Crystal record: Au2Ag7 (P-62m)

The starting structure is a calculated one from the Alexandria database (agm003289102).

Structure relaxed by r2SCAN in our DFT code. Relaxed separately: PBEsol (our DFT code) and the machine-learned potential PET-OMat-S.

Computing times, on virtual CPUs of a shared AMD EPYC server
Method | k-points | One run
r2SCAN (our DFT code) | 5×5×11 | 63 s on 1 CPU
r2SCAN (VASP) | 5×5×11 | not given
PBEsol (our DFT code) | 5×5×11 | 39 s on 1 CPU
r2SCAN+SOC (our DFT code) | 5×5×11 | 87 s on 2 CPUs
r2SCAN-L (VASP) | 5×5×11 | not given
HSE06 (our DFT code) | 5×5×10 | 63 s on 8 CPUs
HSE12s (our DFT code) | 5×5×10 | 63 s on 8 CPUs
PET-OMat-S | n/a | under 1 s on 1 CPU
One run is the wall time to compute the 9-atom cell from scratch, at fixed geometry with those k-points, plus any analysis of its bands, orbitals and charges, which differs between methods.

The density of states is a broadened average over interpolated bands, and can be 20% or more from the value at the Fermi level itself.

data_Au2Ag7
_symmetry_space_group_name_H-M 'P-62m'
_symmetry_Int_Tables_number 189
_cell_length_a 8.003
_cell_length_b 8.003
_cell_length_c 2.842
_cell_angle_alpha 90
_cell_angle_beta 90
_cell_angle_gamma 120
loop_
_atom_site_label
_atom_site_fract_x
_atom_site_fract_y
_atom_site_fract_z
Ag1 0 0 0
Ag2 0 0.3589 0
Ag3 0 0.6945 0.5
Au1 0.3333 0.6667 0.5

Property | r2SCAN | PBEsol | PET-OMat-S
Formation energy (eV/atom) | −0.022 | −0.005 | −0.022
Volume per atom (Å³) | 17.52 | 16.89 | 18.00
Bulk modulus (GPa) | n/a | 127 | 96
Density of states at E_F (states/eV per atom) | 0.24 | 0.25 | n/a
Shear modulus (GPa) | n/a | 28 | 20
Debye temperature from elasticity (K) | n/a | 195 | 169
Highest phonon at Γ (cm⁻¹) | n/a | 172 | 154

It has no band gap in r2SCAN. It has none in HSE06 or HSE12s either.

At 0 K, PET-OMat-S finds a vibration that is very soft or unstable.